Relaxed structures: RbF

A uniaxial stress strained RbF along [001]. Positive strain is tensile. The atoms and the rest of the lattice relaxed, so that the only stress is the imposed one.

RbF (Fm-3m), relaxed in PBEsol+D3(BJ) (Quantum ESPRESSO):
{"group": "Fm-3m", "cell": {"a": 5.524}, "sites": [["F", "4b", 0, 0, 0.5], ["Rb", "4a", 0, 0, 0]]}

RbF (Fm-3m), relaxed in vdW-DF-C09 (SIESTA):
{"group": "Fm-3m", "cell": {"a": 5.587}, "sites": [["F", "4b", 0, 0, 0.5], ["Rb", "4a", 0, 0, 0]]}

RbF (Fm-3m), -1% uniaxial strain along [001], relaxed in PBEsol (VASP):
{"group": "I4/mmm", "cell": {"a": 3.974, "c": 5.553}, "sites": [["F", "2b", 0, 0, 0.5], ["Rb", "2a", 0, 0, 0]]}

RbF (Fm-3m), -1% uniaxial strain along [001], relaxed in vdW-DF-C09 (SIESTA):
{"group": "I4/mmm", "cell": {"a": 3.955, "c": 5.531}, "sites": [["F", "2b", 0, 0, 0.5], ["Rb", "2a", 0, 0, 0]]}

RbF (Fm-3m), +1% uniaxial strain along [001], relaxed in PBEsol (VASP):
{"group": "I4/mmm", "cell": {"a": 3.96, "c": 5.665}, "sites": [["F", "2b", 0, 0, 0.5], ["Rb", "2a", 0, 0, 0]]}

RbF (Fm-3m), +1% uniaxial strain along [001], relaxed in vdW-DF-C09 (SIESTA):
{"group": "I4/mmm", "cell": {"a": 3.945, "c": 5.643}, "sites": [["F", "2b", 0, 0, 0.5], ["Rb", "2a", 0, 0, 0]]}

RbF (Fm-3m), +2% uniaxial strain along [001], relaxed in PBEsol (VASP):
{"group": "I4/mmm", "cell": {"a": 3.953, "c": 5.721}, "sites": [["F", "2b", 0, 0, 0.5], ["Rb", "2a", 0, 0, 0]]}

RbF (Fm-3m), +2% uniaxial strain along [001], relaxed in PBEsol+D3(BJ) (Quantum ESPRESSO):
{"group": "I4/mmm", "cell": {"a": 3.895, "c": 5.635}, "sites": [["F", "2b", 0, 0, 0.5], ["Rb", "2a", 0, 0, 0]]}

RbF (Fm-3m), +2% uniaxial strain along [001], relaxed in vdW-DF-C09 (SIESTA):
{"group": "I4/mmm", "cell": {"a": 3.939, "c": 5.699}, "sites": [["F", "2b", 0, 0, 0.5], ["Rb", "2a", 0, 0, 0]]}

RbF (Fm-3m), +2% uniaxial strain along [001], other dimensions held, relaxed in PBEsol (VASP):
{"group": "I4/mmm", "cell": {"a": 3.966, "c": 5.721}, "sites": [["F", "2b", 0, 0, 0.5], ["Rb", "2a", 0, 0, 0]]}

RbF (Fm-3m), +2% uniaxial strain along [001], other dimensions held, relaxed in vdW-DF-C09 (SIESTA):
{"group": "I4/mmm", "cell": {"a": 3.951, "c": 5.699}, "sites": [["F", "2b", 0, 0, 0.5], ["Rb", "2a", 0, 0, 0]]}
